Computed properties of CoNi3 (P4/mmm)

The starting structure is that of CoFe (Pm-3m), with half of the Co replaced by Ni and Fe replaced by Ni in one ordered arrangement.

How was it computed?
PBEsol: plane-wave DFT (VASP), gave the structure
PET-OMat-S: machine-learned potential, relaxed for itself
rSCAN: meta-GGA DFT (VASP), at the PBEsol geometry

Computing times, on virtual CPUs of a shared AMD EPYC server
Method | k-points | One run
PBEsol (VASP) | 13×13×7 | 3.2 min on 1 CPU
rSCAN (VASP) | 13×13×7 | 9.1 min on 1 CPU
PET-OMat-S | n/a | under 1 s on 1 CPU
One run is the wall time to compute the 4-atom cell from scratch, at fixed geometry with those k-points, plus any analysis of its bands, orbitals and charges, which differs between methods.

A machine-learned potential finds that this structure, once disturbed, distorts and gains at least 88 meV per atom. The Fermi velocity is from interpolated bands, which at times puts it 10 to 20% too low. The density of states is a broadened average over interpolated bands, and can be 20% or more from the value at the Fermi level itself. Bulk CoNi3 was computed with parallel spins. At its relaxed geometry under PBEsol, one antiparallel start ends about 30 meV per magnetic atom higher, and no other order was tried.

Where are the atoms?
data_CoNi3
_symmetry_space_group_name_H-M 'P4/mmm'
_symmetry_Int_Tables_number 123
_cell_length_a 2.883
_cell_length_b 2.883
_cell_length_c 5.063
_cell_angle_alpha 90
_cell_angle_beta 90
_cell_angle_gamma 90
loop_
_atom_site_label
_atom_site_fract_x
_atom_site_fract_y
_atom_site_fract_z
Co1 0.5 0.5 0
Ni1 0 0 0.2497
Ni2 0.5 0.5 0.5

What is known of its stability?
At 0 K, PET-OMat-S finds it unstable against strain. In PBEsol it is unstable against its elements.

What does the calculation predict?
Property | PBEsol | PET-OMat-S | rSCAN
Formation energy (eV/atom) | 0.112 | 0.095 | n/a
Spin moment per atom (μB) | 0.88 | n/a | 0.97
Volume per atom (Å³) | 10.52 | 10.92 | n/a
Density of states at E_F (states/eV per atom) | 1.55 | n/a | 0.89
Mean Fermi velocity (10⁵ m/s) | 1.9 | n/a | 3.1

It has no band gap in PBEsol, and the states at the Fermi level are mainly Ni d and Co d.

What has been measured?
A sample of this composition has been made, with a cell that fits Fm-3m (Evdokimenko et al., 2022).